ZrTlAl2 (P4/mmm)

ZrTlAl2 was built from ZrGaAl2 (P4/mmm) by replacing Ga by Tl.

We optimised the atoms and lattice with plane-wave r2SCAN in our DFT code, keeping the symmetry. For comparison we relaxed it with the hybrid HSE06 (our DFT code), PBEsol (our DFT code) and the hybrid HSEsol+SOC (our DFT code).

Computing times, on virtual CPUs of a shared AMD EPYC server
Method | k-points | One run
r2SCAN (our DFT code) | 9×9×9 | 22 s on 1 CPU
r2SCAN (VASP) | 9×9×9 | not given
PBEsol (our DFT code) | 9×9×9 | 17 s on 1 CPU
r2SCAN+rVV10 (VASP) | 9×9×9 | not given
HSE06 (our DFT code) | 7×7×7 | 30 s on 2 CPUs
HSEsol+SOC (our DFT code) | 7×7×7 | 71 s on 6 CPUs
One run is the wall time to compute the 4-atom cell from scratch, at fixed geometry with those k-points, plus any analysis of its bands, orbitals and charges, which differs between methods.

HSE06 tends to make a metal's bands too wide and its moments too large, so a GGA is often nearer to measurement. HSEsol+SOC tends to make a metal's bands too wide and its moments too large, so a GGA is often nearer to measurement. HSEsol is HSE06's screened hybrid on PBEsol in place of PBE. The density of states is a broadened average over interpolated bands, and can be 20% or more from the value at the Fermi level itself.

The crystal is tetragonal, P4/mmm (No. 123), with a = 4.315 Å, c = 4.152 Å. Its sites are Al 2e (0, 1/2, 1/2); Tl 1c (1/2, 1/2, 0); Zr 1a (0, 0, 0).

Formation energy (eV/atom): r2SCAN gives −0.172, HSE06 gives −0.205, PBEsol gives −0.199
Volume per atom (Å³): r2SCAN gives 19.32, HSE06 gives 19.29, PBEsol gives 19.01, HSEsol+SOC gives 18.70
Bulk modulus (GPa): r2SCAN gives 92, HSE06 gives 91, PBEsol gives 93, HSEsol+SOC gives 100
Density of states at E_F (states/eV per atom): r2SCAN gives 0.52, HSE06 gives 0.47, PBEsol gives 0.54, HSEsol+SOC gives 0.45
Shear modulus (GPa): r2SCAN gives 31, PBEsol gives 31, HSEsol+SOC gives 32
Highest phonon at Γ (cm⁻¹): HSE06 gives 273, PBEsol gives 275

It has no band gap in r2SCAN. It has none in HSE06 or HSEsol+SOC either. VdW-DF2 in the program VASP disagrees on the volume per atom, giving 21.32 Å³. RPA@r2SCAN in the program VASP has no result, as it didn't converge within the allowed steps.

At 0 K, PBEsol finds no imaginary vibration at the zone centre.